Relaxed structures: Y2Pd6P3

One point defect at a time was put into Y2Pd6P3: P-on-Pd antisite (10-fold site); Y-on-Pd antisite (3-fold site); P interstitial. The perfect cell has 33 atoms. Its lattice was held, and the atoms relaxed.

Y2Pd6P3 (P31m), relaxed in r2SCAN:
{"group": "P31m", "cell": {"a": 7.24, "c": 4.131}, "sites": [["P", "3c", 0, 0.6327, 0.5001], ["Pd", "3c", 0, 0.3112, 0.4999], ["Pd", "3c", 0, 0.7844, 0.9999], ["Y", "2b", "1/3", "2/3", 0.0003]]}

Y2Pd6P3 (P31m), relaxed in PBEsol:
{"group": "P31m", "cell": {"a": 7.185, "c": 4.085}, "sites": [["P", "3c", 0, 0.6316, 0.5002], ["Pd", "3c", 0, 0.3099, 0.4998], ["Pd", "3c", 0, 0.7854, 0], ["Y", "2b", "1/3", "2/3", 0.9998]]}

A neutral P-on-Pd antisite (10-fold site) in Y2Pd6P3 (P31m), 33-atom cell, relaxed in r2SCAN:
33
Lattice="-7.2398 0 -4.1314 3.6199 6.2699 -4.1314 3.6199 -6.2699 -4.1314" pbc="T T T"
Pd -1.131 -1.955 -10.325
Pd 2.259 0.002 -10.325
Pd -1.148 1.988 -10.341
Pd -2.852 -4.87 -8.279
Pd -1.574 0.019 -8.274
Pd 5.644 0.035 -8.279
Pd 0.77 1.373 -8.274
Pd -2.857 4.948 -8.266
Pd 0.786 -1.361 -8.243
Y -3.608 2.114 -8.243
Y -0.027 4.182 -8.243
Pd -1.153 -2.011 -6.267
Pd 2.318 -0.007 -6.267
Pd 2.458 -4.258 -6.211
P -2.314 -4.002 -6.211
P 1.302 -2.255 -6.163
Pd -4.923 -0.009 -6.152
P -2.612 -0.012 -6.181
P 4.623 0.003 -6.211
Pd -1.14 1.975 -6.196
P 1.317 2.256 -6.181
P -2.31 4.001 -6.185
Pd 2.47 4.259 -6.152
Y -3.589 2.02 -4.152
Y 0.045 4.118 -4.152
Y 0.012 -4.067 -4.142
Y 3.516 -2.044 -4.142
Pd -1.479 -0.181 -4.129
Pd 0.897 1.19 -4.129
P 0.701 -1.215 -4.024
P 1.317 -2.281 -2.056
P -2.65 0.015 -2.088
P 1.312 2.303 -2.088

A neutral P-on-Pd antisite (10-fold site) in Y2Pd6P3 (P31m), 33-atom cell, relaxed in PBEsol:
33
Lattice="-7.1852 0 -4.085 3.5926 6.2226 -4.085 3.5926 -6.2226 -4.085" pbc="T T T"
Pd -1.12 -1.932 -10.206
Pd 2.233 0.004 -10.206
Pd -1.131 1.959 -10.224
Pd -2.831 -4.843 -8.182
Pd 0.774 -1.34 -8.157
Pd -1.553 0.014 -8.179
Pd 5.609 0.03 -8.182
Pd 0.765 1.352 -8.179
Pd -2.839 4.917 -8.167
Y -3.576 2.095 -8.149
Y -0.027 4.144 -8.149
Pd -1.131 -1.979 -6.186
Pd 2.279 -0.01 -6.186
Pd 2.455 -4.253 -6.149
P -2.288 -3.958 -6.136
P 1.304 -2.259 -6.105
Pd -4.911 -0.013 -6.092
P -2.612 -0.017 -6.118
P 4.572 0.003 -6.136
Pd -1.122 1.943 -6.118
P 1.321 2.253 -6.118
P -2.284 3.957 -6.118
Pd 2.467 4.246 -6.092
Y 0.021 -4.029 -4.094
Y 3.479 -2.033 -4.094
Pd -1.471 -0.158 -4.086
Pd 0.872 1.194 -4.086
Y -3.56 2.014 -4.104
Y 0.036 4.09 -4.104
P 0.688 -1.191 -4.006
P -2.641 0.007 -2.061
P 1.315 2.291 -2.061
P 1.314 -2.275 -2.023

A neutral Y-on-Pd antisite (3-fold site) in Y2Pd6P3 (P31m), 33-atom cell, relaxed in r2SCAN:
33
Lattice="-7.2398 0 -4.1314 3.6199 6.2699 -4.1314 3.6199 -6.2699 -4.1314" pbc="T T T"
Pd -1.171 -1.976 -10.361
Pd 2.297 0.026 -10.361
Y -0.832 1.44 -10.331
Pd -2.698 -4.894 -8.302
Y 0.058 -4.11 -8.283
Y 3.53 -2.105 -8.283
Pd 0.748 -1.295 -8.319
Pd 5.588 -0.11 -8.302
Pd -2.858 4.95 -8.317
Y -3.612 -2.082 -8.216
Pd -1.654 -0.076 -8.228
Pd 0.893 1.394 -8.228
Y 3.609 2.087 -8.216
Pd -1.17 2.026 -6.286
P -2.001 -3.827 -6.195
P 1.326 -2.297 -6.186
P 4.315 -0.18 -6.195
Pd -4.974 0.044 -6.224
P -2.343 4.058 -6.245
Pd 2.449 4.33 -6.224
Pd 2.472 -4.282 -6.108
Pd -0.98 -1.767 -6.146
Pd 2.02 -0.035 -6.146
P -2.671 0.094 -6.146
P 1.254 2.361 -6.146
Y -3.598 -1.999 -4.16
Y 3.53 2.116 -4.16
Pd -1.524 0.041 -4.127
Pd 0.727 1.34 -4.127
Pd 0.806 -1.396 -4.014
P -2.632 0.038 -2.121
P 1.283 2.298 -2.121
P 1.433 -2.482 -2.006

A neutral Y-on-Pd antisite (3-fold site) in Y2Pd6P3 (P31m), 33-atom cell, relaxed in PBEsol:
33
Lattice="-7.1852 0 -4.085 3.5926 6.2226 -4.085 3.5926 -6.2226 -4.085" pbc="T T T"
Pd -1.147 -1.949 -10.241
Pd 2.261 0.019 -10.241
Y -0.848 1.469 -10.223
Pd -2.686 -4.865 -8.207
Y 0.055 -4.086 -8.189
Y 3.511 -2.09 -8.189
Pd 0.744 -1.288 -8.22
Pd 5.557 -0.106 -8.207
Pd -2.839 4.917 -8.21
Y -3.58 -2.065 -8.122
Pd -1.627 -0.07 -8.143
Pd 0.874 1.374 -8.143
Y 3.579 2.068 -8.122
Pd -4.951 0.031 -6.152
Pd -1.149 1.989 -6.211
P -2.31 4.002 -6.17
Pd 2.448 4.303 -6.152
P -1.989 -3.804 -6.125
P 1.32 -2.286 -6.121
Pd -0.984 -1.755 -6.082
P 4.289 -0.179 -6.125
Pd 2.012 -0.026 -6.082
P -2.66 0.085 -6.083
P 1.256 2.346 -6.083
Pd 2.46 -4.261 -6.039
Y -3.567 -1.992 -4.114
Pd -1.514 0.042 -4.079
Pd 0.72 1.332 -4.079
Y 3.509 2.094 -4.114
Pd 0.792 -1.372 -3.987
P -2.63 0.033 -2.092
P 1.286 2.294 -2.092
P 1.401 -2.427 -1.985

A neutral P interstitial in Y2Pd6P3 (P31m), 33-atom cell, relaxed in r2SCAN:
{"group": "R3m", "cell": {"a": 12.54, "c": 12.394}, "sites": [["P", "3a", 0, 0, 0.1672], ["P", "9b", 0.1996, 0.3992, 0.835], ["P", "9b", 0.2114, 0.4228, 0.5034], ["P", "9b", 0.216, 0.432, 0.164], ["Pd", "9b", 0.0949, 0.1899, 0.8365], ["Pd", "9b", 0.1055, 0.211, 0.4982], ["Pd", "9b", 0.1106, 0.2212, 0.1686], ["Pd", "9b", 0.1443, 0.0721, 0.6658], ["Pd", "9b", 0.1466, 0.0733, 0.3272], ["Pd", "9b", 0.1489, 0.0744, 0.0096], ["Y", "18c", 0.002, 0.335, 0.3344]]}

A neutral P interstitial in Y2Pd6P3 (P31m), 33-atom cell, relaxed in PBEsol:
{"group": "R3m", "cell": {"a": 12.445, "c": 12.255}, "sites": [["P", "3a", 0, 0, 0.1672], ["P", "9b", 0.2004, 0.4007, 0.8348], ["P", "9b", 0.2108, 0.4216, 0.5029], ["P", "9b", 0.2155, 0.431, 0.1647], ["Pd", "9b", 0.0955, 0.1911, 0.8364], ["Pd", "9b", 0.1047, 0.2093, 0.4985], ["Pd", "9b", 0.1102, 0.2203, 0.1684], ["Pd", "9b", 0.1434, 0.0717, 0.6664], ["Pd", "9b", 0.1461, 0.0731, 0.3277], ["Pd", "9b", 0.148, 0.074, 0.0086], ["Y", "18c", 0.002, 0.3351, 0.3343]]}
